Relaxed structures: TaNbC2

Biaxial strain was applied to TaNbC2 in the (0001) plane. Positive strain is tensile. The atoms and the rest of the lattice relaxed, so that the only stress is the imposed one.

TaNbC2 (P-6m2), -1.5% biaxial strain in the (0001) plane, relaxed in PBE (VASP):
{"group": "P-6m2", "cell": {"a": 3.009, "c": 11.573}, "sites": [["C", "1e", "2/3", "1/3", 0], ["C", "1f", "2/3", "1/3", 0.5], ["C", "2i", "2/3", "1/3", 0.2498], ["Nb", "2g", 0, 0, 0.3752], ["Ta", "2g", 0, 0, 0.1252]]}

TaNbC2 (P-6m2), -0.75% biaxial strain in the (0001) plane, relaxed in PBE (VASP):
{"group": "P-6m2", "cell": {"a": 3.032, "c": 11.541}, "sites": [["C", "1e", "2/3", "1/3", 0], ["C", "1f", "2/3", "1/3", 0.5], ["C", "2i", "2/3", "1/3", 0.2497], ["Nb", "2g", 0, 0, 0.3753], ["Ta", "2g", 0, 0, 0.1253]]}

TaNbC2 (P-6m2), +0.75% biaxial strain in the (0001) plane, relaxed in PBE (VASP):
{"group": "P-6m2", "cell": {"a": 3.078, "c": 11.477}, "sites": [["C", "1e", "2/3", "1/3", 0], ["C", "1f", "2/3", "1/3", 0.5], ["C", "2i", "2/3", "1/3", 0.2495], ["Nb", "2g", 0, 0, 0.3753], ["Ta", "2g", 0, 0, 0.1254]]}

TaNbC2 (P-6m2), +1.5% biaxial strain in the (0001) plane, relaxed in PBE (VASP):
{"group": "P-6m2", "cell": {"a": 3.101, "c": 11.445}, "sites": [["C", "1e", "2/3", "1/3", 0], ["C", "1f", "2/3", "1/3", 0.5], ["C", "2i", "2/3", "1/3", 0.2494], ["Nb", "2g", 0, 0, 0.3753], ["Ta", "2g", 0, 0, 0.1254]]}

TaNbC2 (P-6m2), +1.5% biaxial strain in the (0001) plane, other dimensions held, relaxed in PBE (VASP):
{"group": "P-6m2", "cell": {"a": 3.101, "c": 11.51}, "sites": [["C", "1e", "2/3", "1/3", 0], ["C", "1f", "2/3", "1/3", 0.5], ["C", "2i", "2/3", "1/3", 0.2493], ["Nb", "2g", 0, 0, 0.3753], ["Ta", "2g", 0, 0, 0.1254]]}
